Relaxed structures: NiPt

In NiPt, one Ni atom in 16 (next to 4 Ni and 8 Pt) was replaced by Co, Zn or Ag. All runs used one cell of 32 atoms, in which the atoms and the lattice relaxed.

NiPt (C2/m), spin-polarized, relaxed in r2SCAN:
{"group": "C2/m", "cell": {"a": 5.335, "b": 5.335, "c": 7.852, "beta": 109.84}, "sites": [["Ni", "4h", 0, 0.25, 0.5], ["Ni", "4i", 0.1338, 0, 0.2673], ["Pt", "4e", 0.25, 0.25, 0], ["Pt", "4i", 0.1361, 0.5, 0.2721]]}

NiPt (started in C2/m), spin-polarized, relaxed in PBEsol (doubtful: it relaxed to a cell whose proportions differ from the given one's by over 8%):
{"group": "I4/mmm", "cell": {"a": 3.749, "c": 14.66}, "sites": [["Ni", "4d", 0, 0.5, 0.25], ["Ni", "4e", 0, 0, 0.1335], ["Pt", "4c", 0, 0.5, 0], ["Pt", "4e", 0, 0, 0.3649]]}

Co substituting for Ni (next to 4 Ni and 8 Pt) in NiPt (C2/m), 1 in 16, spin-polarized, relaxed in r2SCAN:
32
Lattice="-0.0033 -7.5402 0.0014 7.5402 0.0033 -0.0014 -1.8873 -1.8873 7.4163" pbc="T T T"
Pt 1.883 -7.538 0.002
Pt -0.001 -5.654 0.002
Pt 3.765 -5.655 0.002
Pt 1.882 -3.771 0.002
Pt 5.654 -3.768 0.002
Pt -0.001 -1.886 0.003
Pt 3.769 -1.883 0.002
Pt 5.654 0.002 0.001
Co 3.768 -3.769 1.93
Ni -0.004 -7.541 1.971
Ni 3.766 -7.54 1.987
Pt 1.884 -5.653 2.002
Pt 5.655 -5.655 2.027
Ni -0.003 -3.771 1.987
Pt 1.882 -1.881 2.027
Pt 5.653 -1.884 1.996
Ni 1.897 -7.531 3.706
Ni 5.635 -7.547 3.707
Ni 3.757 -5.665 3.711
Ni 0.006 -5.64 3.706
Ni 1.872 -3.78 3.711
Ni 5.662 -3.756 3.713
Ni -0.01 -1.901 3.707
Ni 3.781 -1.875 3.713
Pt -0.005 -7.542 5.385
Pt 3.765 -7.54 5.43
Ni 1.881 -5.656 5.436
Ni 5.653 -5.654 5.437
Pt -0.003 -3.771 5.43
Pt 3.767 -3.77 5.388
Ni 1.883 -1.884 5.437
Ni 5.655 -1.882 5.436

Co substituting for Ni (next to 4 Ni and 8 Pt) in NiPt (C2/m), 1 in 16, spin-polarized, relaxed in PBEsol (doubtful: it relaxed to a cell whose proportions differ from the given one's by over 8%):
32
Lattice="-0.0002 -7.4982 0.0001 7.4982 0.0002 -0.0001 -1.8746 -1.8746 7.3356" pbc="T T T"
Pt 1.875 -7.498 0.003
Pt 5.623 -7.497 0.007
Pt 0 -5.623 0.003
Pt 3.749 -5.623 0
Pt 5.622 -3.75 0.004
Pt 1.875 -3.749 0
Pt 0.001 -1.875 0.007
Pt 3.748 -1.876 0.004
Co 3.748 -3.75 1.945
Ni 0 -7.498 1.952
Ni 3.748 -7.498 1.961
Pt 1.88 -5.618 1.98
Pt 5.619 -5.619 1.984
Ni 0 -3.75 1.961
Pt 1.879 -1.879 1.984
Pt 5.618 -1.88 1.98
Ni 1.876 -7.495 3.662
Ni 5.622 -7.501 3.663
Ni 0.003 -5.622 3.662
Ni 3.747 -5.612 3.666
Ni 1.886 -3.751 3.666
Ni 5.612 -3.746 3.668
Ni -0.003 -1.876 3.663
Ni 3.752 -1.886 3.668
Pt 0 -7.498 5.351
Pt 3.749 -7.498 5.355
Ni 1.874 -5.624 5.375
Ni 5.624 -5.624 5.376
Pt 0 -3.749 5.355
Pt 3.749 -3.749 5.365
Ni 1.874 -1.874 5.376
Ni 5.624 -1.874 5.382

Zn substituting for Ni (next to 4 Ni and 8 Pt) in NiPt (C2/m), 1 in 16, spin-polarized, relaxed in r2SCAN:
32
Lattice="-0.0078 -7.547 0.0016 7.547 0.0078 -0.0016 -1.8902 -1.8902 7.4409" pbc="T T T"
Zn 3.77 -3.769 1.947
Ni -0.009 -7.548 1.989
Ni 3.764 -7.544 1.992
Pt 1.872 -5.667 2.006
Pt 5.675 -5.676 2.028
Ni -0.005 -3.775 1.992
Pt 1.863 -1.864 2.028
Pt 5.666 -1.873 1.995
Ni 5.629 -7.554 3.73
Ni 1.895 -7.536 3.736
Ni 3.76 -5.694 3.731
Ni 0.003 -5.644 3.736
Ni 1.845 -3.78 3.731
Ni 5.695 -3.757 3.726
Ni -0.015 -1.91 3.73
Ni 3.782 -1.844 3.726
Pt -0.014 -7.553 5.403
Pt 3.773 -3.767 5.385
Pt 3.762 -7.543 5.461
Ni 1.88 -5.659 5.457
Ni 5.653 -5.654 5.453
Pt -0.004 -3.777 5.461
Ni 1.885 -1.887 5.453
Ni 5.658 -1.881 5.459
Pt -0.011 -9.433 7.44
Pt -1.894 -7.55 7.44
Pt 1.875 -7.555 7.434
Pt -0.015 -5.665 7.434
Pt 3.775 -5.655 7.426
Pt 1.884 -3.764 7.426
Pt 5.653 -3.769 7.432
Pt 3.77 -1.886 7.432

Zn substituting for Ni (next to 4 Ni and 8 Pt) in NiPt (C2/m), 1 in 16, spin-polarized, relaxed in PBEsol (doubtful: it relaxed to a cell whose proportions differ from the given one's by over 8%):
32
Lattice="-0.0008 -7.5113 0.0004 7.5113 0.0008 -0.0004 -1.8784 -1.8784 7.3421" pbc="T T T"
Zn 3.756 -3.755 1.942
Ni -0.001 -7.512 1.962
Ni 3.755 -7.511 1.958
Pt 1.864 -5.647 1.988
Pt 5.645 -5.646 1.986
Ni -0.001 -3.756 1.958
Pt 1.865 -1.865 1.986
Pt 5.647 -1.864 1.975
Ni 1.88 -7.512 3.681
Ni 5.628 -7.516 3.679
Ni 3.756 -5.656 3.683
Ni -0.002 -5.63 3.681
Ni 1.855 -3.755 3.683
Ni 5.655 -3.749 3.68
Ni -0.005 -1.882 3.679
Ni 3.761 -1.856 3.68
Pt 3.755 -3.755 5.349
Pt -0.002 -7.512 5.359
Pt 3.755 -7.512 5.373
Ni 1.877 -5.633 5.386
Ni 5.633 -5.633 5.366
Pt -0.001 -3.756 5.373
Ni 1.878 -1.878 5.366
Ni 5.633 -1.878 5.389
Pt -0.002 -9.388 7.342
Pt -1.877 -7.513 7.342
Pt 1.875 -7.52 7.335
Pt -0.01 -5.636 7.335
Pt 3.764 -5.634 7.329
Pt 5.633 -3.755 7.335
Pt 1.877 -3.747 7.329
Pt 3.756 -1.877 7.335

Ag substituting for Ni (next to 4 Ni and 8 Pt) in NiPt (C2/m), 1 in 16, spin-polarized, relaxed in r2SCAN:
32
Lattice="-0.0104 -7.5743 0.0017 7.5743 0.0104 -0.0017 -1.8978 -1.8978 7.4515" pbc="T T T"
Ni -0.011 -7.575 1.993
Ni 3.774 -7.57 1.977
Pt 1.843 -5.721 2.007
Pt 5.725 -5.726 2.029
Ni -0.006 -3.789 1.977
Ag 3.783 -3.781 2.033
Pt 1.838 -1.839 2.029
Pt 5.721 -1.843 2.001
Ni 5.646 -7.576 3.745
Ni 3.77 -5.762 3.743
Ni 1.802 -3.794 3.743
Ni 5.765 -3.772 3.737
Ni -0.013 -1.918 3.745
Ni 3.792 -1.799 3.737
Ni 1.9 -7.563 3.752
Ni 0.001 -5.664 3.752
Pt -0.018 -7.582 5.41
Pt 3.787 -3.777 5.358
Pt 3.774 -7.569 5.479
Ni 1.887 -5.677 5.47
Ni 5.668 -5.671 5.466
Pt -0.005 -3.79 5.479
Ni 1.893 -1.895 5.466
Ni 5.676 -1.888 5.462
Pt 1.878 -7.593 7.428
Pt 5.669 -7.571 7.443
Pt -0.029 -5.686 7.428
Pt 3.797 -5.667 7.416
Pt 1.897 -3.767 7.416
Pt 5.668 -3.778 7.431
Pt -0.007 -1.895 7.443
Pt 3.786 -1.896 7.431

Ag substituting for Ni (next to 4 Ni and 8 Pt) in NiPt (C2/m), 1 in 16, spin-polarized, relaxed in PBEsol (doubtful: it relaxed to a cell whose proportions differ from the given one's by over 8%):
32
Lattice="-0.0014 -7.5374 0.0004 7.5374 0.0014 -0.0004 -1.8851 -1.8851 7.3536" pbc="T T T"
Ni 3.768 -7.538 1.938
Ni -0.002 -3.768 1.938
Ni -0.002 -7.538 1.973
Pt 1.838 -5.698 1.988
Pt 5.697 -5.699 1.983
Ag 3.77 -3.767 2.019
Pt 1.837 -1.839 1.983
Pt 5.699 -1.837 1.984
Ni 1.887 -7.538 3.702
Ni 5.647 -7.535 3.699
Ni 3.767 -5.736 3.696
Ni -0.002 -5.649 3.702
Ni 1.8 -3.769 3.696
Ni 5.737 -3.77 3.693
Ni 0.001 -1.89 3.699
Ni 3.766 -1.799 3.693
Pt 3.77 -3.766 5.311
Pt -0.003 -7.539 5.371
Pt 3.768 -7.538 5.396
Ni 1.885 -5.651 5.401
Ni 5.65 -5.65 5.379
Pt -0.002 -3.768 5.396
Ni 1.886 -1.886 5.379
Ni 5.651 -1.885 5.389
Pt 1.882 -7.557 7.336
Pt 5.652 -7.54 7.343
Pt -0.021 -5.654 7.336
Pt 3.786 -5.645 7.323
Pt 1.891 -3.75 7.323
Pt 5.645 -3.765 7.331
Pt -0.004 -1.884 7.343
Pt 3.771 -1.891 7.331
